Computed properties of Eu4CdSTe4 (R3m)

Eu4CdSTe4 was built from Pb4CdSTe4 (R3m; itself made from PbTe by substitution) by replacing Pb by Eu.

We optimised the atoms and lattice with plane-wave PBEsol, keeping the symmetry. For comparison we relaxed it with the machine-learned potential PET-OMat-S.

Computing times, on virtual CPUs of a shared AMD EPYC server
Method | k-points | One run
PBEsol | 9×9×9 | 4.5 min on 4 CPUs
r2SCAN | 9×9×9 | 84 s on 8 CPUs
HSE06 | 5×5×5 | 75 s on 16 CPUs
PET-OMat-S | n/a | under 1 s on 1 CPU
One run is the wall time to compute the 10-atom cell from scratch, at fixed geometry with those k-points, plus any analysis of its bands, orbitals and charges, which differs between methods.

The formation energy's elemental references include the S8 molecule. PBEsol: Without U the 4f levels lie too near the Fermi level. Bulk Eu4CdSTe4 was computed with parallel spins. At its relaxed geometry under PBEsol, the lower of two antiparallel starts ends about 30 meV per magnetic atom higher, and no other order was tried.

The crystal is trigonal (R3m). Its primitive cell in JSON:
{"lattice_angstrom": [[2.1827, 3.7806, 0.0], [4.3654, 0.0, 0.0], [-2.1827, 1.2602, -17.992]], "species": ["S", "Cd", "Te", "Te", "Te", "Te", "Eu", "Eu", "Eu", "Eu"], "fractional": [[0.2014, 0.5972, 0.3958], [0.2971, 0.4058, 0.1087], [0.995, 0.0099, 0.0149], [0.5999, 0.8001, 0.2002], [0.8039, 0.3922, 0.5882], [0.4001, 0.1999, 0.7998], [0.8962, 0.2077, 0.3116], [0.5062, 0.9875, 0.4813], [0.1022, 0.7956, 0.6934], [0.698, 0.6041, 0.9061]]}

Property | PBEsol | PET-OMat-S
Formation energy (eV/atom) | −1.484 | −1.478
Spin moment per atom (μB) | 2.79 | n/a
Volume per atom (Å³) | 29.69 | 32.01
Bulk modulus (GPa) | n/a | 38

It has no band gap in PBEsol, and the states at the Fermi level are mainly Eu f.

At 0 K, PET-OMat-S finds no imaginary vibration in a supercell of 40 atoms.